Orthorhombic Ba2SrMgSi2 from first principles

Ba2SrMgSi2 was modelled from BaSrSi (Pnma) by replacing 50% of the Sr by Mg in an ordered pattern.

How was it computed?
Structure relaxed by r2SCAN in the program VASP. Also run on that structure: G0W0@r2SCAN (VASP). Relaxed separately: PBEsol (VASP).

Computing times, on virtual CPUs of a shared Intel Xeon server
Method | k-points | One run
r2SCAN (VASP) | 3×5×3 | not given
PBEsol (VASP) | 3×5×3 | not given
TASK (GPAW) | 3×5×3 | 4.2 min on 8 CPUs
LAK (VASP) | 3×5×3 | not given
revPBE0 (VASP) | 2×3×2 | not given
HSE06 (Quantum ESPRESSO) | 2×3×2 | not given
G0W0@r2SCAN (VASP) | 2×3×2 | not given
evGW@r2SCAN (VASP) | 1×2×1 | not given
One run is the wall time to compute the 12-atom cell from scratch, at fixed geometry with those k-points, plus any analysis of its bands, orbitals and charges, which differs between methods.

The G0W0@r2SCAN k-mesh misses a band edge, which was reached by a step of 0.08 eV along the r2SCAN bands.

Where are the atoms?
data_Ba2SrMgSi2
_symmetry_space_group_name_H-M 'Pmc21'
_symmetry_Int_Tables_number 26
_cell_length_a 4.979
_cell_length_b 9.226
_cell_length_c 8.343
_cell_angle_alpha 90
_cell_angle_beta 90
_cell_angle_gamma 90
loop_
_atom_site_label
_atom_site_fract_x
_atom_site_fract_y
_atom_site_fract_z
Si1 0.5 0.1285 0.2157
Si2 0 0.6609 0.2701
Mg1 0.5 0.1828 0.8611
Sr1 0 0.3263 0.1413
Ba1 0.5 0.4097 0.4901
Ba2 0 0.0557 0.5218

What is known of its stability?
At 0 K, PBEsol finds no imaginary vibration at the zone centre. Its r2SCAN energy of mixing from BaSrSi and BaMgSi in the Pnma structure is +27 meV/atom.

What does the calculation predict?
Band gap (eV): r2SCAN gives 0.31, G0W0@r2SCAN gives 0.47, PBEsol gives 0.00
Formation energy (eV/atom): r2SCAN gives −0.420, PBEsol gives −0.372
Volume per atom (Å³): r2SCAN gives 31.94, PBEsol gives 30.57
Bulk modulus (GPa): r2SCAN gives 32, PBEsol gives 33

In r2SCAN the valence edge is mainly Si p. evGW@r2SCAN tends to overestimate gaps. The self-consistent evGW@r2SCAN in the program VASP gives a band gap of 0.26 eV. revPBE0 typically makes a semiconductor's gap 0.6 eV too wide. The hybrid revPBE0 in the program VASP disagrees on the band gap, giving 1.18 eV.